Crystal record: H2InCl5 (P1)

This crystal was built from H2GaCl5 (P1) by replacing Ga by In.

How was it computed?
Structure relaxed by r2SCAN+D3(BJ) in our DFT code. Also run on that structure: G0W0@r2SCAN (VASP). Relaxed separately: rVV10 (our DFT code).

Computing times, on virtual CPUs of a shared Intel Xeon server
Method | k-points | One run
r2SCAN+D3(BJ) (our DFT code) | 6×4×4 | 4.3 min on 1 CPU
rVV10 (our DFT code) | 6×4×4 | 2.8 min on 1 CPU
r2SCAN+D3(BJ)-ATM (our DFT code) | 6×4×4 | 1.9 min on 1 CPU
DD-r2SCANH (VASP) | 3×2×2 | not given
HSE06+D3(BJ) (our DFT code) | 4×3×3 | 5.4 min on 1 CPU
G0W0@r2SCAN (VASP) | 3×2×2 | not given
evGW0@r2SCAN (VASP) | 3×2×2 | not given
One run is the wall time to compute the 8-atom cell from scratch, at fixed geometry with those k-points, plus any analysis of its bands, orbitals and charges, which differs between methods. One run of DD-r2SCANH (VASP) leaves out the run for its permittivity. Semilocal runs correct the energies, forces and stresses of HSE06+D3(BJ) (our DFT code) for a coarse k-mesh, and a single run's time leaves them out.

The G0W0@r2SCAN gap is rough, as its basis and k-mesh aren't fully converged.

Where are the atoms?
data_H2InCl5
_symmetry_space_group_name_H-M 'P1'
_symmetry_Int_Tables_number 1
_cell_length_a 5.18
_cell_length_b 6.489
_cell_length_c 6.686
_cell_angle_alpha 84.6
_cell_angle_beta 67.9
_cell_angle_gamma 67.4
loop_
_atom_site_label
_atom_site_fract_x
_atom_site_fract_y
_atom_site_fract_z
H1 0.5476 0.1093 0.8043
H2 0.5152 0.4032 0.4228
Cl1 0.0025 0.1262 0.3066
Cl2 0.4485 0.9164 0.7038
Cl3 0.8231 0.6658 0.0839
Cl4 0.2281 0.5173 0.4984
Cl5 0.6325 0.2565 0.884
In1 0.0082 0.9481 0.0168

What is known of its stability?
At 0 K, r2SCAN+D3(BJ) finds no imaginary vibration at the zone centre.

What does the calculation predict?
Method | Band gap (eV) | Formation energy (eV/atom) | Volume per atom (Å³) | Bulk modulus (GPa)
r2SCAN+D3(BJ) | 3.97 | −0.944 | 23.99 | n/a
G0W0@r2SCAN | 6.58 | n/a | n/a | n/a
rVV10 | 2.91 | −0.862 | 23.37 | 10

In r2SCAN+D3(BJ) the gap is direct; the valence edge is mainly Cl p; the conduction edge is mainly In s and Cl p. The self-consistent evGW0@r2SCAN in the program VASP gives a band gap of 6.94 eV. Local-orbital LDA in the program SIESTA disagrees on the volume per atom, giving 20.39 Å³.